Relaxed structures: CaMg2La

In CaMg2La, every Mg atom was replaced by Al, Zn or Ag. Each began in the structure of CaMg2La, and the atoms and the lattice relaxed within its symmetry.

CaMg2La (Fm-3m), relaxed in BLYP (Quantum ESPRESSO):
{"group": "Fm-3m", "cell": {"a": 8.011}, "sites": [["Ca", "4a", 0, 0, 0], ["La", "4b", 0, 0, 0.5], ["Mg", "8c", 0.25, 0.25, 0.25]]}

CaMg2La (Fm-3m), relaxed in r2SCAN+D4 (our DFT code):
{"group": "Fm-3m", "cell": {"a": 7.929}, "sites": [["Ca", "4a", 0, 0, 0], ["La", "4b", 0, 0, 0.5], ["Mg", "8c", 0.25, 0.25, 0.25]]}

CaMg2La (Fm-3m), relaxed in OFR2 (VASP):
{"group": "Fm-3m", "cell": {"a": 7.861}, "sites": [["Ca", "4a", 0, 0, 0], ["La", "4b", 0, 0, 0.5], ["Mg", "8c", 0.25, 0.25, 0.25]]}

CaMg2La (Fm-3m), relaxed in HISS (our DFT code):
{"group": "Fm-3m", "cell": {"a": 7.993}, "sites": [["Ca", "4a", 0, 0, 0], ["La", "4b", 0, 0, 0.5], ["Mg", "8c", 0.25, 0.25, 0.25]]}

CaAl2La (Fm-3m), relaxed in BLYP (Quantum ESPRESSO):
{"group": "Fm-3m", "cell": {"a": 7.659}, "sites": [["Al", "8c", 0.25, 0.25, 0.25], ["Ca", "4a", 0, 0, 0], ["La", "4b", 0, 0, 0.5]]}

CaAl2La (Fm-3m), relaxed in r2SCAN+D4 (our DFT code):
{"group": "Fm-3m", "cell": {"a": 7.499}, "sites": [["Al", "8c", 0.25, 0.25, 0.25], ["Ca", "4a", 0, 0, 0], ["La", "4b", 0, 0, 0.5]]}

CaAl2La (Fm-3m), relaxed in OFR2 (VASP):
{"group": "Fm-3m", "cell": {"a": 7.457}, "sites": [["Al", "8c", 0.25, 0.25, 0.25], ["Ca", "4a", 0, 0, 0], ["La", "4b", 0, 0, 0.5]]}

CaAl2La (Fm-3m), relaxed in HSE06 (our DFT code):
{"group": "Fm-3m", "cell": {"a": 7.512}, "sites": [["Al", "8c", 0.25, 0.25, 0.25], ["Ca", "4a", 0, 0, 0], ["La", "4b", 0, 0, 0.5]]}

CaAl2La (Fm-3m), relaxed in HISS (our DFT code):
{"group": "Fm-3m", "cell": {"a": 7.515}, "sites": [["Al", "8c", 0.25, 0.25, 0.25], ["Ca", "4a", 0, 0, 0], ["La", "4b", 0, 0, 0.5]]}

CaZn2La (Fm-3m), relaxed in r2SCAN (our DFT code):
{"group": "Fm-3m", "cell": {"a": 7.411}, "sites": [["Ca", "4a", 0, 0, 0], ["La", "4b", 0, 0, 0.5], ["Zn", "8c", 0.25, 0.25, 0.25]]}

CaZn2La (Fm-3m), relaxed in PBEsol (our DFT code):
{"group": "Fm-3m", "cell": {"a": 7.309}, "sites": [["Ca", "4a", 0, 0, 0], ["La", "4b", 0, 0, 0.5], ["Zn", "8c", 0.25, 0.25, 0.25]]}

CaZn2La (Fm-3m), relaxed in BLYP (Quantum ESPRESSO):
{"group": "Fm-3m", "cell": {"a": 7.557}, "sites": [["Ca", "4a", 0, 0, 0], ["La", "4b", 0, 0, 0.5], ["Zn", "8c", 0.25, 0.25, 0.25]]}

CaZn2La (Fm-3m), relaxed in r2SCAN+D4 (our DFT code):
{"group": "Fm-3m", "cell": {"a": 7.386}, "sites": [["Ca", "4a", 0, 0, 0], ["La", "4b", 0, 0, 0.5], ["Zn", "8c", 0.25, 0.25, 0.25]]}

CaZn2La (Fm-3m), relaxed in OFR2 (VASP):
{"group": "Fm-3m", "cell": {"a": 7.315}, "sites": [["Ca", "4a", 0, 0, 0], ["La", "4b", 0, 0, 0.5], ["Zn", "8c", 0.25, 0.25, 0.25]]}

CaZn2La (Fm-3m), relaxed in HSE06 (our DFT code):
{"group": "Fm-3m", "cell": {"a": 7.488}, "sites": [["Ca", "4a", 0, 0, 0], ["La", "4b", 0, 0, 0.5], ["Zn", "8c", 0.25, 0.25, 0.25]]}

CaZn2La (Fm-3m), relaxed in HISS (our DFT code):
{"group": "Fm-3m", "cell": {"a": 7.496}, "sites": [["Ca", "4a", 0, 0, 0], ["La", "4b", 0, 0, 0.5], ["Zn", "8c", 0.25, 0.25, 0.25]]}

CaAg2La (Fm-3m), relaxed in r2SCAN (our DFT code):
{"group": "Fm-3m", "cell": {"a": 7.494}, "sites": [["Ag", "8c", 0.25, 0.25, 0.25], ["Ca", "4a", 0, 0, 0], ["La", "4b", 0, 0, 0.5]]}

CaAg2La (Fm-3m), relaxed in BLYP (Quantum ESPRESSO):
{"group": "Fm-3m", "cell": {"a": 7.677}, "sites": [["Ag", "8c", 0.25, 0.25, 0.25], ["Ca", "4a", 0, 0, 0], ["La", "4b", 0, 0, 0.5]]}

CaAg2La (Fm-3m), relaxed in r2SCAN+D4 (our DFT code):
{"group": "Fm-3m", "cell": {"a": 7.463}, "sites": [["Ag", "8c", 0.25, 0.25, 0.25], ["Ca", "4a", 0, 0, 0], ["La", "4b", 0, 0, 0.5]]}

CaAg2La (Fm-3m), relaxed in OFR2 (VASP):
{"group": "Fm-3m", "cell": {"a": 7.41}, "sites": [["Ag", "8c", 0.25, 0.25, 0.25], ["Ca", "4a", 0, 0, 0], ["La", "4b", 0, 0, 0.5]]}

CaAg2La (Fm-3m), relaxed in HSE06 (our DFT code):
{"group": "Fm-3m", "cell": {"a": 7.572}, "sites": [["Ag", "8c", 0.25, 0.25, 0.25], ["Ca", "4a", 0, 0, 0], ["La", "4b", 0, 0, 0.5]]}

CaAg2La (Fm-3m), relaxed in HISS (our DFT code):
{"group": "Fm-3m", "cell": {"a": 7.597}, "sites": [["Ag", "8c", 0.25, 0.25, 0.25], ["Ca", "4a", 0, 0, 0], ["La", "4b", 0, 0, 0.5]]}

CaAg2La (Fm-3m), held on the lattice of CaMg2La, relaxed in r2SCAN (our DFT code):
{"group": "Fm-3m", "cell": {"a": 7.952}, "sites": [["Ag", "8c", 0.25, 0.25, 0.25], ["Ca", "4a", 0, 0, 0], ["La", "4b", 0, 0, 0.5]]}

CaAg2La (Fm-3m), held on the lattice of CaMg2La, relaxed in BLYP (Quantum ESPRESSO):
{"group": "Fm-3m", "cell": {"a": 8.011}, "sites": [["Ag", "8c", 0.25, 0.25, 0.25], ["Ca", "4a", 0, 0, 0], ["La", "4b", 0, 0, 0.5]]}

CaAg2La (Fm-3m), held on the lattice of CaMg2La, relaxed in OFR2 (VASP):
{"group": "Fm-3m", "cell": {"a": 7.86}, "sites": [["Ag", "8c", 0.25, 0.25, 0.25], ["Ca", "4a", 0, 0, 0], ["La", "4b", 0, 0, 0.5]]}

CaAg2La (Fm-3m), held on the lattice of CaMg2La, relaxed in HSE06 (our DFT code):
{"group": "Fm-3m", "cell": {"a": 7.969}, "sites": [["Ag", "8c", 0.25, 0.25, 0.25], ["Ca", "4a", 0, 0, 0], ["La", "4b", 0, 0, 0.5]]}

CaAg2La (Fm-3m), held on the lattice of CaMg2La, relaxed in HISS (our DFT code):
{"group": "Fm-3m", "cell": {"a": 7.993}, "sites": [["Ag", "8c", 0.25, 0.25, 0.25], ["Ca", "4a", 0, 0, 0], ["La", "4b", 0, 0, 0.5]]}
